Relaxed structures: Ga2Al2PAs3

Biaxial strain was applied to Ga2Al2PAs3 in the (001) plane. Positive strain is tensile. Indices refer to the conventional cell of the ordered crystal (Fmm2). On the tetragonal axes of the simpler crystal in which P and As aren't told apart, (001) is of the type {001}. The atoms and the rest of the lattice relaxed, so that the only stress is the imposed one.

Ga2Al2PAs3 (Fmm2), relaxed in r2SCAN+D4 (our DFT code):
{"group": "Fmm2", "cell": {"a": 7.923, "b": 7.923, "c": 11.19}, "sites": [["Al", "8c", 0, 0.2439, 0.2521], ["As", "4a", 0, 0, 0.8744], ["As", "8b", 0.25, 0.25, 0.1252], ["Ga", "8d", 0.2443, 0, 0.4979], ["P", "4a", 0, 0, 0.3751]]}

Ga2Al2PAs3 (Fmm2), relaxed in OFR2 (VASP):
{"group": "Fmm2", "cell": {"a": 7.924, "b": 7.925, "c": 11.195}, "sites": [["Al", "8d", 0.2439, 0, 0.2522], ["As", "4a", 0, 0, 0.8748], ["As", "8b", 0.25, 0.25, 0.125], ["Ga", "8c", 0, 0.2442, 0.4979], ["P", "4a", 0, 0, 0.3752]]}

Ga2Al2PAs3 (Fmm2), -1.5% biaxial strain in the (001) plane, relaxed in r2SCAN (our DFT code):
{"group": "Fmm2", "cell": {"a": 7.832, "b": 7.832, "c": 11.382}, "sites": [["Al", "8c", 0, 0.2438, 0.2521], ["As", "4a", 0, 0, 0.8746], ["As", "8b", 0.25, 0.25, 0.1251], ["Ga", "8d", 0.2443, 0, 0.4979], ["P", "4a", 0, 0, 0.3752]]}

Ga2Al2PAs3 (Fmm2), -1.5% biaxial strain in the (001) plane, relaxed in PBEsol (our DFT code):
{"group": "Fmm2", "cell": {"a": 7.821, "b": 7.823, "c": 11.377}, "sites": [["Al", "8c", 0, 0.2435, 0.2522], ["As", "4a", 0, 0, 0.8747], ["As", "8b", 0.25, 0.25, 0.1248], ["Ga", "8d", 0.2441, 0, 0.4978], ["P", "4a", 0, 0, 0.3755]]}

Ga2Al2PAs3 (Fmm2), -1.5% biaxial strain in the (001) plane, relaxed in r2SCAN+D4 (our DFT code):
{"group": "Fmm2", "cell": {"a": 7.804, "b": 7.804, "c": 11.344}, "sites": [["Al", "8c", 0, 0.2438, 0.2521], ["As", "4a", 0, 0, 0.8746], ["As", "8b", 0.25, 0.25, 0.125], ["Ga", "8d", 0.2443, 0, 0.4979], ["P", "4a", 0, 0, 0.3753]]}

Ga2Al2PAs3 (Fmm2), -1.5% biaxial strain in the (001) plane, relaxed in OFR2 (VASP):
{"group": "Fmm2", "cell": {"a": 7.805, "b": 7.806, "c": 11.354}, "sites": [["Al", "8d", 0.2439, 0, 0.2521], ["As", "4a", 0, 0, 0.875], ["As", "8b", 0.25, 0.25, 0.1248], ["Ga", "8c", 0, 0.244, 0.4979], ["P", "4a", 0, 0, 0.3754]]}

Ga2Al2PAs3 (Fmm2), -0.75% biaxial strain in the (001) plane, relaxed in r2SCAN (our DFT code):
{"group": "Fmm2", "cell": {"a": 7.892, "b": 7.892, "c": 11.307}, "sites": [["Al", "8c", 0, 0.2439, 0.2521], ["As", "4a", 0, 0, 0.8745], ["As", "8b", 0.25, 0.25, 0.1252], ["Ga", "8d", 0.2443, 0, 0.4979], ["P", "4a", 0, 0, 0.3751]]}

Ga2Al2PAs3 (Fmm2), -0.75% biaxial strain in the (001) plane, relaxed in PBEsol (our DFT code):
{"group": "Fmm2", "cell": {"a": 7.881, "b": 7.882, "c": 11.298}, "sites": [["Al", "8c", 0, 0.2435, 0.7478], ["As", "4a", 0, 0, 0.1254], ["As", "8b", 0.25, 0.25, 0.3751], ["Ga", "8d", 0.2441, 0, 0.5022], ["P", "4a", 0, 0, 0.6246]]}

Ga2Al2PAs3 (Fmm2), -0.75% biaxial strain in the (001) plane, relaxed in r2SCAN+D4 (our DFT code):
{"group": "Fmm2", "cell": {"a": 7.863, "b": 7.864, "c": 11.267}, "sites": [["Al", "8c", 0, 0.2439, 0.2521], ["As", "4a", 0, 0, 0.8745], ["As", "8b", 0.25, 0.25, 0.1251], ["Ga", "8d", 0.2443, 0, 0.4979], ["P", "4a", 0, 0, 0.3752]]}

Ga2Al2PAs3 (Fmm2), -0.75% biaxial strain in the (001) plane, relaxed in OFR2 (VASP):
{"group": "Fmm2", "cell": {"a": 7.865, "b": 7.865, "c": 11.275}, "sites": [["Al", "8d", 0.2439, 0, 0.2521], ["As", "4a", 0, 0, 0.8749], ["As", "8b", 0.25, 0.25, 0.1249], ["Ga", "8c", 0, 0.2441, 0.4979], ["P", "4a", 0, 0, 0.3753]]}

Ga2Al2PAs3 (Fmm2), +0.75% biaxial strain in the (001) plane, relaxed in r2SCAN (our DFT code):
{"group": "Fmm2", "cell": {"a": 8.011, "b": 8.011, "c": 11.154}, "sites": [["Al", "8c", 0, 0.2439, 0.2521], ["As", "4a", 0, 0, 0.8743], ["As", "8b", 0.25, 0.25, 0.1253], ["Ga", "8d", 0.2443, 0, 0.4979], ["P", "4a", 0, 0, 0.3749]]}

Ga2Al2PAs3 (Fmm2), +0.75% biaxial strain in the (001) plane, relaxed in PBEsol (our DFT code):
{"group": "Fmm2", "cell": {"a": 8.0, "b": 8.001, "c": 11.136}, "sites": [["Al", "8c", 0, 0.2436, 0.2522], ["As", "4a", 0, 0, 0.8744], ["As", "8b", 0.25, 0.25, 0.1251], ["Ga", "8d", 0.2441, 0, 0.4978], ["P", "4a", 0, 0, 0.3752]]}

Ga2Al2PAs3 (Fmm2), +0.75% biaxial strain in the (001) plane, relaxed in r2SCAN+D4 (our DFT code):
{"group": "Fmm2", "cell": {"a": 7.982, "b": 7.982, "c": 11.111}, "sites": [["Al", "8c", 0, 0.2439, 0.2521], ["As", "4a", 0, 0, 0.8743], ["As", "8b", 0.25, 0.25, 0.1253], ["Ga", "8d", 0.2443, 0, 0.4979], ["P", "4a", 0, 0, 0.375]]}

Ga2Al2PAs3 (Fmm2), +0.75% biaxial strain in the (001) plane, relaxed in OFR2 (VASP):
{"group": "Fmm2", "cell": {"a": 7.984, "b": 7.984, "c": 11.113}, "sites": [["Al", "8d", 0.2439, 0, 0.2522], ["As", "4a", 0, 0, 0.8746], ["As", "8b", 0.25, 0.25, 0.125], ["Ga", "8c", 0, 0.2442, 0.4979], ["P", "4a", 0, 0, 0.3751]]}

Ga2Al2PAs3 (Fmm2), +1.5% biaxial strain in the (001) plane, relaxed in r2SCAN (our DFT code):
{"group": "Fmm2", "cell": {"a": 8.071, "b": 8.071, "c": 11.076}, "sites": [["Al", "8c", 0, 0.2439, 0.2522], ["As", "4a", 0, 0, 0.8741], ["As", "8b", 0.25, 0.25, 0.1255], ["Ga", "8d", 0.2444, 0, 0.4979], ["P", "4a", 0, 0, 0.3748]]}

Ga2Al2PAs3 (Fmm2), +1.5% biaxial strain in the (001) plane, relaxed in PBEsol (our DFT code):
{"group": "Fmm2", "cell": {"a": 8.06, "b": 8.061, "c": 11.054}, "sites": [["Al", "8c", 0, 0.2436, 0.2523], ["As", "4a", 0, 0, 0.8743], ["As", "8b", 0.25, 0.25, 0.1252], ["Ga", "8d", 0.2442, 0, 0.4978], ["P", "4a", 0, 0, 0.3751]]}

Ga2Al2PAs3 (Fmm2), +1.5% biaxial strain in the (001) plane, relaxed in r2SCAN+D4 (our DFT code):
{"group": "Fmm2", "cell": {"a": 8.042, "b": 8.042, "c": 11.032}, "sites": [["Al", "8c", 0, 0.2439, 0.2522], ["As", "4a", 0, 0, 0.8741], ["As", "8b", 0.25, 0.25, 0.1254], ["Ga", "8d", 0.2444, 0, 0.4979], ["P", "4a", 0, 0, 0.3748]]}

Ga2Al2PAs3 (Fmm2), +1.5% biaxial strain in the (001) plane, relaxed in OFR2 (VASP):
{"group": "Fmm2", "cell": {"a": 8.043, "b": 8.044, "c": 11.031}, "sites": [["Al", "8d", 0.2439, 0, 0.2522], ["As", "4a", 0, 0, 0.8745], ["As", "8b", 0.25, 0.25, 0.1251], ["Ga", "8c", 0, 0.2443, 0.4979], ["P", "4a", 0, 0, 0.375]]}

Ga2Al2PAs3 (Fmm2), +1.5% biaxial strain in the (001) plane, other dimensions held, relaxed in r2SCAN (our DFT code):
{"group": "Fmm2", "cell": {"a": 8.071, "b": 8.071, "c": 11.231}, "sites": [["Al", "8c", 0, 0.2439, 0.2521], ["As", "4a", 0, 0, 0.8742], ["As", "8b", 0.25, 0.25, 0.1254], ["Ga", "8d", 0.2443, 0, 0.4979], ["P", "4a", 0, 0, 0.3748]]}

Ga2Al2PAs3 (Fmm2), +1.5% biaxial strain in the (001) plane, other dimensions held, relaxed in PBEsol (our DFT code):
{"group": "Fmm2", "cell": {"a": 8.06, "b": 8.061, "c": 11.217}, "sites": [["Al", "8c", 0, 0.2436, 0.2522], ["As", "4a", 0, 0, 0.8744], ["As", "8b", 0.25, 0.25, 0.1252], ["Ga", "8d", 0.2441, 0, 0.4979], ["P", "4a", 0, 0, 0.3751]]}

Ga2Al2PAs3 (Fmm2), +1.5% biaxial strain in the (001) plane, other dimensions held, relaxed in r2SCAN+D4 (our DFT code):
{"group": "Fmm2", "cell": {"a": 8.042, "b": 8.042, "c": 11.19}, "sites": [["Al", "8c", 0, 0.2439, 0.2521], ["As", "4a", 0, 0, 0.8742], ["As", "8b", 0.25, 0.25, 0.1254], ["Ga", "8d", 0.2443, 0, 0.4979], ["P", "4a", 0, 0, 0.3749]]}

Ga2Al2PAs3 (Fmm2), +1.5% biaxial strain in the (001) plane, other dimensions held, relaxed in OFR2 (VASP):
{"group": "Fmm2", "cell": {"a": 8.043, "b": 8.044, "c": 11.195}, "sites": [["Al", "8d", 0.2438, 0, 0.2522], ["As", "4a", 0, 0, 0.8746], ["As", "8b", 0.25, 0.25, 0.1251], ["Ga", "8c", 0, 0.2443, 0.4979], ["P", "4a", 0, 0, 0.3751]]}
